Relaxed structures: AuZn

A uniaxial stress strained AuZn along [111]. Positive strain is tensile. The atoms and the rest of the lattice relaxed, so that the only stress is the imposed one.

AuZn (Pm-3m), relaxed in PBE+D3 (VASP):
{"group": "Pm-3m", "cell": {"a": 3.166}, "sites": [["Au", "1a", 0, 0, 0], ["Zn", "1b", 0.5, 0.5, 0.5]]}

AuZn (Pm-3m), -0.5% uniaxial strain along [111], relaxed in PBEsol (our DFT code):
{"group": "R-3m", "cell": {"a": 4.431, "c": 5.392}, "sites": [["Au", "3a", 0, 0, 0], ["Zn", "3b", 0, 0, 0.5]]}

AuZn (Pm-3m), -0.5% uniaxial strain along [111], relaxed in PBE+D3 (VASP):
{"group": "R-3m", "cell": {"a": 4.484, "c": 5.455}, "sites": [["Au", "3a", 0, 0, 0], ["Zn", "3b", 0, 0, 0.5]]}

AuZn (Pm-3m), -0.5% uniaxial strain along [111], relaxed in PBE (SIESTA):
{"group": "R-3m", "cell": {"a": 4.517, "c": 5.497}, "sites": [["Au", "3a", 0, 0, 0], ["Zn", "3b", 0, 0, 0.5]]}

AuZn (Pm-3m), +0.5% uniaxial strain along [111], relaxed in PBEsol (our DFT code):
{"group": "R-3m", "cell": {"a": 4.418, "c": 5.446}, "sites": [["Au", "3a", 0, 0, 0], ["Zn", "3b", 0, 0, 0.5]]}

AuZn (Pm-3m), +0.5% uniaxial strain along [111], relaxed in PBE+D3 (VASP):
{"group": "R-3m", "cell": {"a": 4.47, "c": 5.51}, "sites": [["Au", "3a", 0, 0, 0], ["Zn", "3b", 0, 0, 0.5]]}

AuZn (Pm-3m), +0.5% uniaxial strain along [111], relaxed in PBE (SIESTA):
{"group": "R-3m", "cell": {"a": 4.505, "c": 5.552}, "sites": [["Au", "3a", 0, 0, 0], ["Zn", "3b", 0, 0, 0.5]]}

AuZn (Pm-3m), +1% uniaxial strain along [111], relaxed in PBEsol (our DFT code):
{"group": "R-3m", "cell": {"a": 4.411, "c": 5.473}, "sites": [["Au", "3a", 0, 0, 0], ["Zn", "3b", 0, 0, 0.5]]}

AuZn (Pm-3m), +1% uniaxial strain along [111], relaxed in PBE+D3 (VASP):
{"group": "R-3m", "cell": {"a": 4.463, "c": 5.538}, "sites": [["Au", "3a", 0, 0, 0], ["Zn", "3b", 0, 0, 0.5]]}

AuZn (Pm-3m), +1% uniaxial strain along [111], relaxed in PBE (SIESTA):
{"group": "R-3m", "cell": {"a": 4.499, "c": 5.58}, "sites": [["Au", "3a", 0, 0, 0], ["Zn", "3b", 0, 0, 0.5]]}

AuZn (Pm-3m), +1% uniaxial strain along [111], other dimensions held, relaxed in PBEsol (our DFT code):
{"group": "R-3m", "cell": {"a": 4.424, "c": 5.473}, "sites": [["Au", "3a", 0, 0, 0], ["Zn", "3b", 0, 0, 0.5]]}

AuZn (Pm-3m), +1% uniaxial strain along [111], other dimensions held, relaxed in PBE+D3 (VASP):
{"group": "R-3m", "cell": {"a": 4.477, "c": 5.538}, "sites": [["Au", "3a", 0, 0, 0], ["Zn", "3b", 0, 0, 0.5]]}

AuZn (Pm-3m), +1% uniaxial strain along [111], other dimensions held, relaxed in PBE (SIESTA):
{"group": "R-3m", "cell": {"a": 4.511, "c": 5.58}, "sites": [["Au", "3a", 0, 0, 0], ["Zn", "3b", 0, 0, 0.5]]}
